Crystal record: Ni5CuInSb (R-3m)

This crystal was built from Ni5CuSn2 (R-3m; itself made from Ni3Sn by substitution) by replacing Sn by Sb, then making a 2 + 2 superlattice of Sb and In (0001) planes ({111} on the underlying cubic axes).

Structure relaxed by r2SCAN in our DFT code. Relaxed separately: the hybrid HSE06 (our DFT code), PBEsol (our DFT code) and the machine-learned potential PET-OMat-S.

Computing times, on virtual CPUs of a shared AMD EPYC server
Method | k-points | One run
r2SCAN (our DFT code) | 9×9×9 | 3.6 min on 2 CPUs
r2SCAN (VASP) | 9×9×9 | not given
PBEsol (our DFT code) | 9×9×9 | 2.2 min on 2 CPUs
r2SCAN+rVV10 (our DFT code) | 9×9×9 | 2.5 min on 2 CPUs
HSE06 (our DFT code) | 9×9×9 | 2.7 min on 16 CPUs
PET-OMat-S | n/a | under 1 s on 1 CPU
One run is the wall time to compute the 16-atom cell from scratch, at fixed geometry with those k-points, plus any analysis of its bands, orbitals and charges, which differs between methods.

A machine-learned potential finds that this structure, once disturbed, distorts and gains at least 21 meV per atom. The properties listed below are for a state with no moment on Ni. HSE06 tends to make a metal's bands too wide and its moments too large, so a GGA is often nearer to measurement. The density of states is a broadened average over interpolated bands, and can be 20% or more from the value at the Fermi level itself.

Property | r2SCAN | HSE06 | PBEsol | PET-OMat-S
Formation energy (eV/atom) | −0.050 | −0.117 | −0.098 | −0.071
Volume per atom (Å³) | 12.79 | 12.80 | 12.65 | 13.16
Density of states within 0.4 eV of E_F (states/eV per atom) | 0.66 | 0.41 | 0.70 | n/a

It has no band gap in r2SCAN, and the states at the Fermi level are mainly Ni d. It has none in HSE06 either.

At 0 K, PBEsol finds almost no stiffness against one strain.

{"space_group": "R-3m (No. 166, hexagonal axes)", "abc_angstrom": [4.163, 4.163, 40.906], "angles": [90, 90, 120], "sites": [["Ni", "3a", 0, 0, 0], ["Ni", "3b", 0, 0, 0.5], ["Ni", "6c", 0, 0, 0.3133], ["Ni", "6c", 0, 0, 0.1892], ["Ni", "6c", 0, 0, 0.0645], ["Ni", "6c", 0, 0, 0.438], ["Cu", "6c", 0, 0, 0.2519], ["In", "6c", 0, 0, 0.3747], ["Sb", "6c", 0, 0, 0.1265]]}